CsTlF3 (Pm-3m)

This crystal was modelled from CsTlCl3 (P1) by replacing Cl by F.

GPAW relaxed the cell in PBE, with GPAW's PBE PAW data sets, plane waves to 600 eV, Gaussian smearing of 0.1 eV. A copy was also relaxed with the machine-learned potential SevenNet-0.

Computing times, on virtual CPUs of a shared server
Method | k-points | One run
PBE (GPAW) | 7×7×7 | 2.8 min on 2 CPUs
r2SCAN (VASP) | 7×7×7 | not given
SevenNet-0 | n/a | under 1 s on 1 CPU
One run is the wall time to compute the 5-atom cell from scratch, at fixed geometry with those k-points, plus any analysis of its bands, orbitals and charges, which differs between methods.

A machine-learned potential finds that this structure, once disturbed, distorts and gains at least 70 meV per atom. The density of states is a broadened average over interpolated bands, and can be 20% or more from the value at the Fermi level itself.

data_CsTlF3
_symmetry_space_group_name_H-M 'Pm-3m'
_symmetry_Int_Tables_number 221
_cell_length_a 4.784
_cell_length_b 4.784
_cell_length_c 4.784
_cell_angle_alpha 90
_cell_angle_beta 90
_cell_angle_gamma 90
loop_
_atom_site_label
_atom_site_fract_x
_atom_site_fract_y
_atom_site_fract_z
F1 0 0.5 0.5
Cs1 0 0 0
Tl1 0.5 0.5 0.5

Property | PBE | SevenNet-0
Formation energy (eV/atom) | −2.176 | −2.189
Volume per atom (Å³) | 21.89 | 22.07
Bulk modulus (GPa) | n/a | 39
Density of states at E_F (states/eV per atom) | 0.20 | n/a
Shear modulus (GPa) | n/a | 16
Debye temperature from elasticity (K) | n/a | 194

It has no band gap in PBE, and the states at the Fermi level are mainly F p and Tl s.

A sample of this composition has been made, with a cell that fits Fm-3m (Retuerto et al., 2013).

At 0 K, SevenNet-0 finds it unstable, with imaginary vibration in a supercell of 40 atoms (down to 387i cm⁻¹).